Relaxed structures: Si7C

The amount of P in Si7C was varied, by putting it in place of one Si atom (site 5 of 7) in cells of 64, 32 and 16 atoms. In each cell the atoms and the lattice relaxed.

Si7C (Pm), relaxed in HSE06:
{"group": "Pm", "cell": {"a": 6.026, "b": 3.615, "c": 6.329, "beta": 90.43}, "sites": [["C", "1a", 0.0601, 0, 0.8332], ["Si", "1a", 0.3818, 0, 0.8346], ["Si", "1a", 0.5688, 0, 0.1524], ["Si", "1a", 0.9551, 0, 0.1233], ["Si", "1b", 0.0672, 0.5, 0.3321], ["Si", "1b", 0.4536, 0.5, 0.3383], ["Si", "1b", 0.5584, 0.5, 0.6852], ["Si", "1b", 0.9551, 0.5, 0.701]]}

Si7C (Pm), relaxed in HISS:
{"group": "Pm", "cell": {"a": 6.007, "b": 3.602, "c": 6.309, "beta": 90.4}, "sites": [["C", "1a", 0.0605, 0, 0.8337], ["Si", "1a", 0.3822, 0, 0.8347], ["Si", "1a", 0.5686, 0, 0.1527], ["Si", "1a", 0.955, 0, 0.1236], ["Si", "1b", 0.0673, 0.5, 0.332], ["Si", "1b", 0.4533, 0.5, 0.3379], ["Si", "1b", 0.5581, 0.5, 0.6846], ["Si", "1b", 0.9549, 0.5, 0.7008]]}

P substituting for Si (site 5 of 7) in Si7C (Pm), 1.79% P, relaxed in r2SCAN:
64
Lattice="6.0089 -7.2772 -6.2961 -6.0089 -7.2772 6.2961 -6.0434 -7.2772 -6.3287" pbc="T T T"
Si -0.297 -12.722 -10.755
Si -3.319 -16.385 -8.458
Si -3.319 -12.724 -8.458
Si 0.372 -12.739 -8.418
Si -2.622 -14.554 -7.284
Si -2.608 -10.912 -7.265
Si -0.296 -14.554 -7.103
Si -0.282 -10.928 -7.09
C -5.684 -18.181 -5.274
Si -3.742 -18.176 -5.268
C -5.675 -14.554 -5.275
Si -3.728 -14.554 -5.268
C -5.684 -10.928 -5.274
Si -3.742 -10.932 -5.268
C 0.352 -10.924 -5.253
C -5.641 -7.277 -5.288
Si -3.706 -7.277 -5.266
C 0.309 -7.277 -5.285
Si 2.268 -7.277 -5.263
Si 2.297 -10.931 -5.238
Si -6.305 -16.364 -4.455
Si -6.305 -12.745 -4.455
Si -6.306 -9.109 -4.459
Si -0.275 -12.741 -4.431
Si -0.281 -9.111 -4.436
Si -0.281 -5.443 -4.436
Si -2.671 -16.37 -4.315
Si -2.671 -12.739 -4.315
Si -2.667 -9.119 -4.343
Si 3.348 -9.091 -4.323
Si 3.348 -5.463 -4.323
Si -2.667 -5.435 -4.343
Si -9.323 -16.36 -2.132
Si -5.647 -16.39 -2.12
Si -3.313 -16.375 -2.122
Si -9.323 -12.749 -2.132
Si -5.647 -12.719 -2.12
Si -3.313 -12.734 -2.122
Si 0.395 -12.741 -2.091
Si -5.637 -9.093 -2.122
Si -3.31 -9.086 -2.15
Si 0.397 -9.099 -2.103
Si -3.31 -5.468 -2.15
Si 0.397 -5.456 -2.103
P -8.63 -14.554 -0.983
Si -2.604 -14.554 -0.961
Si -8.617 -10.919 -0.969
Si -2.602 -10.901 -0.967
Si -2.593 -7.277 -0.976
Si -2.602 -3.654 -0.967
Si -6.298 -14.554 -0.829
Si -0.273 -14.554 -0.779
Si -6.291 -10.904 -0.794
Si -0.269 -10.912 -0.786
Si -0.265 -7.277 -0.789
Si -0.269 -3.643 -0.786
C -5.657 -10.907 1.043
C -5.666 -7.277 1.032
Si -3.724 -7.277 1.027
Si -3.712 -10.901 1.058
Si -6.284 -9.091 1.865
Si -2.649 -9.069 1.997
Si -2.649 -5.485 1.997
Si -5.614 -9.09 4.205

P substituting for Si (site 5 of 7) in Si7C (Pm), 1.79% P, relaxed in PBEsol:
64
Lattice="5.9776 -7.251 -6.2675 -5.9776 -7.251 6.2675 -6.026 -7.251 -6.3134" pbc="T T T"
Si -0.288 -12.682 -10.732
Si -3.307 -16.328 -8.443
Si -3.307 -12.676 -8.443
Si 0.354 -12.694 -8.389
Si -2.624 -14.502 -7.255
Si -2.603 -10.873 -7.236
Si -0.304 -14.502 -7.066
Si -0.284 -10.889 -7.053
C -5.678 -18.116 -5.257
Si -3.753 -18.109 -5.251
C -5.663 -14.502 -5.251
C -5.678 -10.888 -5.257
Si -3.753 -10.895 -5.251
C -5.625 -7.251 -5.269
C 0.292 -7.251 -5.252
Si -3.735 -14.502 -5.244
C 0.341 -10.887 -5.221
Si 2.269 -10.894 -5.208
Si -3.704 -7.251 -5.246
Si 2.23 -7.251 -5.238
Si -6.273 -16.307 -4.46
Si -6.273 -12.697 -4.46
Si -6.266 -9.072 -4.464
Si -0.267 -12.694 -4.428
Si -0.273 -9.079 -4.435
Si -0.273 -5.423 -4.435
Si -2.656 -16.313 -4.31
Si -2.656 -12.691 -4.31
Si -2.65 -9.091 -4.345
Si 3.343 -9.055 -4.323
Si -2.65 -5.411 -4.345
Si 3.343 -5.447 -4.323
Si -3.296 -9.051 -2.154
Si -3.296 -5.451 -2.154
Si -9.283 -16.299 -2.138
Si -5.637 -16.331 -2.12
Si -3.301 -16.316 -2.118
Si -9.283 -12.705 -2.138
Si -5.637 -12.673 -2.12
Si -3.301 -12.688 -2.118
Si 0.385 -12.696 -2.088
Si -5.624 -9.059 -2.121
Si 0.39 -9.063 -2.1
Si 0.39 -5.439 -2.1
P -8.598 -14.502 -0.983
Si -8.58 -10.88 -0.969
Si -2.596 -10.858 -0.959
Si -2.581 -7.251 -0.968
Si -2.596 -3.645 -0.959
Si -2.593 -14.502 -0.949
Si -6.28 -14.502 -0.821
Si -0.27 -14.502 -0.769
Si -6.261 -10.864 -0.785
Si -0.27 -10.872 -0.78
Si -0.259 -7.251 -0.775
Si -0.27 -3.63 -0.78
C -5.637 -10.866 1.046
C -5.652 -7.251 1.035
Si -3.728 -7.251 1.023
Si -3.709 -10.859 1.06
Si -6.245 -9.059 1.84
Si -2.625 -9.033 1.977
Si -2.625 -5.469 1.977
Si -5.593 -9.057 4.18

P substituting for Si (site 5 of 7) in Si7C (Pm), 3.57% P, relaxed in r2SCAN:
32
Lattice="-5.992 0 6.2758 6.0156 0 6.2981 6.0038 7.3036 0.0111" pbc="T T T"
C 0.402 0 1.035
Si 2.296 3.674 1.077
Si -0.24 1.832 1.847
Si 5.764 5.472 1.858
Si 3.369 1.845 1.978
Si 3.367 5.51 2
Si 0.373 1.841 4.191
Si 2.703 1.821 4.165
Si 2.73 5.488 4.2
Si 6.377 5.463 4.202
P -2.586 0 5.322
Si 3.419 0 5.335
Si 3.428 3.641 5.35
Si -0.263 0 5.481
Si 5.755 3.641 5.521
Si -0.249 3.663 5.509
Si -3.663 0 7.335
C 0.334 0 7.318
Si 2.28 0 7.331
C 0.375 3.647 7.342
Si 2.308 3.629 7.364
C 6.379 3.657 7.353
Si -0.238 1.835 8.142
Si 5.766 5.468 8.153
Si 3.379 1.794 8.287
Si 3.38 5.459 8.264
Si 0.413 1.814 10.486
Si 2.742 1.815 10.487
Si 2.715 5.483 10.452
Si 6.416 5.489 10.498
Si 3.44 3.662 11.637
Si -0.246 0 11.794

P substituting for Si (site 5 of 7) in Si7C (Pm), 3.57% P, relaxed in PBEsol:
32
Lattice="-5.9662 0 6.2535 6.0028 0 6.2882 5.9845 7.273 0.0174" pbc="T T T"
C 0.397 0 1.043
Si 2.277 3.663 1.084
Si -0.229 1.821 1.831
Si 5.756 5.452 1.848
Si 3.368 1.839 1.964
Si 3.366 5.491 1.989
Si 2.701 1.812 4.149
Si 0.367 1.834 4.175
Si 6.352 5.439 4.192
Si 2.736 5.464 4.189
P -2.572 0 5.313
Si 3.414 0 5.332
Si 3.423 3.621 5.348
Si -0.259 0 5.476
Si -0.238 3.65 5.505
Si 5.747 3.623 5.522
Si -3.651 0 7.316
C 0.328 0 7.31
Si 2.261 0 7.318
C 0.373 3.632 7.334
Si 2.295 3.61 7.355
C 6.357 3.641 7.351
Si -0.221 1.827 8.113
Si 5.764 5.446 8.131
Si 3.387 5.434 8.234
Si 3.385 1.782 8.26
Si 2.719 5.461 10.42
Si 0.422 1.807 10.453
Si 2.755 1.809 10.46
Si 6.406 5.466 10.471
Si 3.442 3.652 11.619
Si -0.228 0 11.773

P substituting for Si (site 5 of 7) in Si7C (Pm), 3.57% P, relaxed in HSE06:
32
Lattice="-5.9747 0 6.2611 6.0023 0 6.2873 5.9885 7.2921 0.0131" pbc="T T T"
C 0.398 0 1.036
Si 2.283 3.669 1.077
Si -0.234 1.827 1.836
Si 5.754 5.465 1.849
Si 3.361 1.842 1.969
Si 3.359 5.503 1.993
Si 0.372 1.838 4.182
Si 2.701 1.818 4.155
Si 2.731 5.48 4.192
Si 6.36 5.454 4.195
P -2.577 0 5.313
Si 3.411 0 5.328
Si 3.421 3.634 5.343
Si -0.26 0 5.475
Si 5.745 3.634 5.517
Si -0.244 3.658 5.504
Si -3.657 0 7.319
C 0.33 0 7.307
Si 2.267 0 7.318
C 0.373 3.641 7.331
C 6.361 3.651 7.344
Si 2.297 3.623 7.352
Si -0.23 1.832 8.12
Si 5.758 5.46 8.134
Si 3.375 5.45 8.244
Si 3.373 1.789 8.267
Si 2.715 5.474 10.429
Si 0.416 1.811 10.465
Si 2.745 1.812 10.466
Si 6.405 5.481 10.478
Si 3.435 3.658 11.617
Si -0.24 0 11.775

P substituting for Si (site 5 of 7) in Si7C (Pm), 3.57% P, relaxed in HISS:
32
Lattice="-5.9558 0 6.2418 5.9822 0 6.2668 5.969 7.2648 0.0125" pbc="T T T"
C 0.399 0 1.03
Si 2.278 3.655 1.072
Si -0.236 1.821 1.834
Si 5.733 5.444 1.846
Si 3.348 1.835 1.966
Si 3.346 5.482 1.989
Si 2.692 1.811 4.144
Si 0.373 1.831 4.17
Si 6.342 5.434 4.182
Si 2.72 5.461 4.179
P -2.57 0 5.296
Si 3.399 0 5.31
Si 3.41 3.622 5.324
Si -0.261 0 5.457
Si -0.244 3.644 5.485
Si 5.725 3.621 5.497
Si -3.645 0 7.295
C 0.331 0 7.279
Si 2.261 0 7.293
C 0.374 3.628 7.304
Si 2.291 3.61 7.326
C 6.343 3.637 7.316
Si -0.232 1.826 8.096
Si 5.737 5.439 8.109
Si 3.359 1.783 8.243
Si 3.361 5.43 8.22
Si 0.414 1.804 10.433
Si 2.733 1.804 10.434
Si 2.705 5.453 10.398
Si 6.383 5.461 10.445
Si 3.423 3.643 11.578
Si -0.241 0 11.738

P substituting for Si (site 5 of 7) in Si7C (Pm), 7.14% P, relaxed in r2SCAN:
16
Lattice="-5.9625 -3.6404 -0.0078 5.9625 -3.6404 0.0078 0.0081 3.6404 6.2986" pbc="T T T"
C 0.301 -3.64 1.024
Si 2.23 -3.64 1.045
C 0.413 0 1.048
Si -3.631 -3.64 1.096
Si -0.231 -5.473 1.842
Si -0.231 -1.808 1.842
Si 3.354 -1.873 1.997
Si -2.609 -1.767 1.989
Si -3.272 -1.828 4.187
Si 0.362 -1.834 4.189
Si 2.691 -1.812 4.194
Si 0.362 1.834 4.189
P -2.592 0 5.342
Si 3.415 0 5.383
Si -0.231 -3.64 5.533
Si -0.269 0 5.488

P substituting for Si (site 5 of 7) in Si7C (Pm), 7.14% P, relaxed in PBEsol:
16
Lattice="-5.9373 -3.6229 -0.0148 5.9373 -3.6229 0.0148 0.0154 3.6229 6.2909" pbc="T T T"
C 0.282 -3.623 1.028
Si 2.199 -3.623 1.044
Si -3.612 -3.623 1.103
C 0.414 0 1.059
Si -0.218 -5.449 1.827
Si -0.218 -1.796 1.827
Si 3.349 -1.876 1.992
Si -2.588 -1.747 1.977
Si -3.247 -1.821 4.175
Si 0.357 -1.826 4.175
Si 2.69 -1.802 4.19
Si 0.357 1.826 4.175
P -2.581 0 5.342
Si 3.413 0 5.391
Si -0.21 -3.623 5.538
Si -0.266 0 5.484

P substituting for Si (site 5 of 7) in Si7C (Pm), 7.14% P, relaxed in HSE06:
16
Lattice="-5.9427 -3.6421 -0.0094 5.9427 -3.6421 0.0094 0.0097 3.6421 6.2778" pbc="T T T"
C 0.292 -3.642 1.026
Si 2.21 -3.642 1.045
C 0.412 0 1.049
Si -3.621 -3.642 1.094
Si -0.222 -5.478 1.824
Si -0.222 -1.806 1.824
Si 3.343 -1.878 1.985
Si -2.6 -1.764 1.976
Si -3.254 -1.829 4.173
Si 0.36 -1.834 4.176
Si 2.689 -1.813 4.183
Si 0.36 1.834 4.176
P -2.583 0 5.324
Si 3.406 0 5.371
Si -0.224 -3.642 5.52
Si -0.266 0 5.475

P substituting for Si (site 5 of 7) in Si7C (Pm), 7.14% P, relaxed in HISS:
16
Lattice="-5.9247 -3.6231 -0.0092 5.9247 -3.6231 0.0092 0.0095 3.6231 6.2642" pbc="T T T"
C 0.297 -3.623 1.019
Si 2.208 -3.623 1.042
C 0.411 0 1.041
Si -3.612 -3.623 1.086
Si -0.226 -5.448 1.826
Si -0.226 -1.799 1.826
Si 3.33 -1.864 1.985
Si -2.595 -1.759 1.975
Si -3.244 -1.818 4.166
Si 0.363 -1.825 4.168
Si 2.681 -1.805 4.175
Si 0.363 1.825 4.168
P -2.574 0 5.313
Si 3.394 0 5.359
Si -0.226 -3.623 5.505
Si -0.267 0 5.463
